Y2Co2O3S3 (P-4m2)

Y2Co2O3S3 was modelled from Y2Ni2O3S3 (P-4m2; itself made from LaAlO3 by substitution) by replacing Ni by Co.

How was it computed?
PBEsol: plane-wave DFT (Quantum ESPRESSO), gave the structure
PBE+U: plane-wave DFT (GPAW; U = 3.3 eV on Co 3d, U = 6.2 eV on Ni 3d), at the PBEsol geometry
CHGNet 0.3.0: machine-learned potential, relaxed for itself

Computing times, on virtual CPUs of a shared server
Method | k-points | One run
PBEsol (Quantum ESPRESSO) | 9×9×3 | 2.1 min on 8 CPUs
PBE+U (GPAW) | 9×9×3 | not given
rSCAN (VASP) | 9×9×3 | not given
CHGNet 0.3.0 | n/a | under 1 s on 1 CPU
One run is the wall time to compute the 10-atom cell from scratch, at fixed geometry with those k-points, plus any analysis of its bands, orbitals and charges, which differs between methods.

A machine-learned potential finds that this structure, once disturbed, distorts and gains at least 156 meV per atom. The formation energy's elemental references include the S8 molecule. The density of states is a broadened average over interpolated bands, and can be 20% or more from the value at the Fermi level itself. The spins were started parallel, and another order may lie lower.

Where are the atoms?
data_Y2Co2O3S3
_symmetry_space_group_name_H-M 'P-4m2'
_symmetry_Int_Tables_number 115
_cell_length_a 3.604
_cell_length_b 3.604
_cell_length_c 11.202
_cell_angle_alpha 90
_cell_angle_beta 90
_cell_angle_gamma 90
loop_
_atom_site_label
_atom_site_fract_x
_atom_site_fract_y
_atom_site_fract_z
O1 0.5 0 0.1397
O2 0 0 0
S1 0 0.5 0.2871
S2 0 0 0.5
Co1 0 0 0.1769
Y1 0.5 0.5 0
Y2 0.5 0.5 0.5

What does the calculation predict?
Property | PBEsol | PBE+U | CHGNet 0.3.0
Formation energy (eV/atom) | −1.519 | n/a | n/a
Spin moment per atom (μB) | 0.14 | 0.41 | n/a
Volume per atom (Å³) | 14.55 | n/a | 16.29
Density of states at E_F (states/eV per atom) | 0.64 | 0.27 | n/a

It has no band gap in PBEsol.

What is known of its stability?
At 0 K, CHGNet 0.3.0 finds it unstable, with imaginary vibration at the zone centre (down to 189i cm⁻¹).